Relaxed structures: Ga2Al2SnO8

A uniaxial stress strained Ga2Al2SnO8 along [001]. Positive strain is tensile. Indices refer to the conventional cell of the ordered crystal (C2/m). The atoms and the rest of the lattice relaxed, so that the only stress is the imposed one.

Ga2Al2SnO8 (C2/m), relaxed in revPBE (SIESTA):
{"group": "C2/m", "cell": {"a": 12.039, "b": 3.104, "c": 9.709, "beta": 123.4}, "sites": [["Al", "4i", 0.2416, 0, 0.6297], ["Ga", "4i", 0.0381, 0.5, 0.7074], ["O", "4i", 0.0756, 0.5, 0.9249], ["O", "4i", 0.1104, 0, 0.68], ["O", "4i", 0.1489, 0.5, 0.4631], ["O", "4i", 0.1704, 0, 0.2387], ["Sn", "2a", 0, 0, 0]]}

Ga2Al2SnO8 (C2/m), +1% uniaxial strain along [001], relaxed in PBE (VASP):
{"group": "C2/m", "cell": {"a": 12.011, "b": 3.062, "c": 9.704, "beta": 123.9}, "sites": [["Al", "4i", 0.241, 0, 0.6299], ["Ga", "4i", 0.0384, 0.5, 0.7083], ["O", "4i", 0.0718, 0.5, 0.9221], ["O", "4i", 0.1101, 0, 0.6804], ["O", "4i", 0.1483, 0.5, 0.4615], ["O", "4i", 0.1708, 0, 0.2369], ["Sn", "2a", 0, 0, 0]]}

Ga2Al2SnO8 (C2/m), +1% uniaxial strain along [001], relaxed in revPBE (SIESTA):
{"group": "C2/m", "cell": {"a": 12.035, "b": 3.098, "c": 9.806, "beta": 123.81}, "sites": [["Al", "4i", 0.2411, 0, 0.6285], ["Ga", "4i", 0.0393, 0.5, 0.7097], ["O", "4i", 0.0764, 0.5, 0.926], ["O", "4i", 0.1112, 0, 0.6812], ["O", "4i", 0.1485, 0.5, 0.4628], ["O", "4i", 0.1698, 0, 0.2397], ["Sn", "2a", 0, 0, 0]]}

Ga2Al2SnO8 (C2/m), +2% uniaxial strain along [001], relaxed in PBE (VASP):
{"group": "C2/m", "cell": {"a": 12.015, "b": 3.055, "c": 9.8, "beta": 124.33}, "sites": [["Al", "4i", 0.2404, 0, 0.6288], ["Ga", "4i", 0.0395, 0.5, 0.7106], ["O", "4i", 0.0726, 0.5, 0.9231], ["O", "4i", 0.1109, 0, 0.6816], ["O", "4i", 0.1479, 0.5, 0.4612], ["O", "4i", 0.1704, 0, 0.2379], ["Sn", "2a", 0, 0, 0]]}

Ga2Al2SnO8 (C2/m), +2% uniaxial strain along [001], relaxed in revPBE (SIESTA):
{"group": "C2/m", "cell": {"a": 12.029, "b": 3.093, "c": 9.903, "beta": 124.23}, "sites": [["Al", "4i", 0.2406, 0, 0.6273], ["Ga", "4i", 0.0407, 0.5, 0.7121], ["O", "4i", 0.0774, 0.5, 0.9272], ["O", "4i", 0.1122, 0, 0.6826], ["O", "4i", 0.1481, 0.5, 0.4624], ["O", "4i", 0.1691, 0, 0.2408], ["Sn", "2a", 0, 0, 0]]}

Ga2Al2SnO8 (C2/m), +3% uniaxial strain along [001], relaxed in PBE (VASP):
{"group": "C2/m", "cell": {"a": 12.017, "b": 3.05, "c": 9.896, "beta": 124.76}, "sites": [["Al", "4i", 0.2398, 0, 0.6276], ["Ga", "4i", 0.0408, 0.5, 0.713], ["O", "4i", 0.0735, 0.5, 0.9244], ["O", "4i", 0.1118, 0, 0.6831], ["O", "4i", 0.1474, 0.5, 0.4609], ["O", "4i", 0.1698, 0, 0.2389], ["Sn", "2a", 0, 0, 0]]}

Ga2Al2SnO8 (C2/m), +3% uniaxial strain along [001], relaxed in revPBE (SIESTA):
{"group": "C2/m", "cell": {"a": 12.03, "b": 3.087, "c": 10.0, "beta": 124.65}, "sites": [["Al", "4i", 0.2401, 0, 0.6263], ["Ga", "4i", 0.0418, 0.5, 0.7143], ["O", "4i", 0.0783, 0.5, 0.9283], ["O", "4i", 0.1129, 0, 0.6837], ["O", "4i", 0.1477, 0.5, 0.462], ["O", "4i", 0.1686, 0, 0.2417], ["Sn", "2a", 0, 0, 0]]}

Ga2Al2SnO8 (C2/m), +3% uniaxial strain along [001], other dimensions held, relaxed in PBE (VASP):
{"group": "C2/m", "cell": {"a": 12.119, "b": 3.068, "c": 9.896, "beta": 124.25}, "sites": [["Al", "4i", 0.2406, 0, 0.6296], ["Ga", "4i", 0.0379, 0.5, 0.709], ["O", "4i", 0.0692, 0.5, 0.9202], ["O", "4i", 0.1099, 0, 0.6813], ["O", "4i", 0.1485, 0.5, 0.4615], ["O", "4i", 0.1712, 0, 0.2375], ["Sn", "2a", 0, 0, 0]]}

Ga2Al2SnO8 (C2/m), +3% uniaxial strain along [001], other dimensions held, relaxed in revPBE (SIESTA):
{"group": "C2/m", "cell": {"a": 12.153, "b": 3.104, "c": 10.0, "beta": 124.19}, "sites": [["Al", "4i", 0.2408, 0, 0.6282], ["Ga", "4i", 0.0388, 0.5, 0.71], ["O", "4i", 0.0736, 0.5, 0.9237], ["O", "4i", 0.1109, 0, 0.6818], ["O", "4i", 0.1489, 0.5, 0.4626], ["O", "4i", 0.1703, 0, 0.2402], ["Sn", "2a", 0, 0, 0]]}
